Tetragonal Ba2LaCu2VO8 from first principles

This crystal was modelled from Ba2LaCu2TaO8 (P4/mmm) by replacing Ta by V.

r2SCAN: meta-GGA DFT (VASP), gave the structure
PBEsol: plane-wave DFT (VASP), relaxed for itself
MACE-MPA-0: machine-learned potential, relaxed for itself

Computing times, on virtual CPUs of a shared server
Method | k-points | One run
r2SCAN (VASP) | 8×8×3 | not given
r2SCAN (GPAW) | 8×8×3 | 11 min on 8 CPUs
PBEsol (VASP) | 8×8×3 | not given
MACE-MPA-0 | n/a | under 1 s on 1 CPU
One run is the wall time to compute the 14-atom cell from scratch, at fixed geometry with those k-points, plus any analysis of its bands, orbitals and charges, which differs between methods.

A machine-learned potential finds that this structure, once disturbed, distorts and gains at least 20 meV per atom. The density of states is a broadened average over interpolated bands, and can be 20% or more from the value at the Fermi level itself. The orbitals' densities at the program's own Fermi level add up to more than the r2SCAN density of states. Two such values in three are over 10% too low, and some by half.

Method | Formation energy (eV/atom) | Volume per atom (Å³) | Bulk modulus (GPa) | Density of states within 0.4 eV of E_F (states/eV per atom)
r2SCAN | −2.513 | 12.90 | n/a | 0.16
PBEsol | −2.350 | 12.60 | n/a | 0.19
MACE-MPA-0 | n/a | 13.45 | 104 | n/a

It has no band gap in r2SCAN, and the states at the Fermi level are mainly Cu d and O p.

At 0 K, MACE-MPA-0 finds it unstable, with imaginary vibration at the zone centre (down to 338i cm⁻¹).

The crystal is tetragonal (P4/mmm). Its primitive cell in POSCAR format:
Ba2LaCu2VO8
1.0
3.911 0 0
0 3.911 0
0 0 11.8114
O Cu Ba La V
8 2 2 1 1
Direct
0.5 0.5 0.1541
0 0.5 0.6336
0.5 0 0.6336
0.5 0 0.3664
0 0.5 0.3664
0 0.5 0
0.5 0.5 0.8459
0.5 0 0
0.5 0.5 0.6496
0.5 0.5 0.3504
0 0 0.1805
0 0 0.8195
0 0 0.5
0.5 0.5 0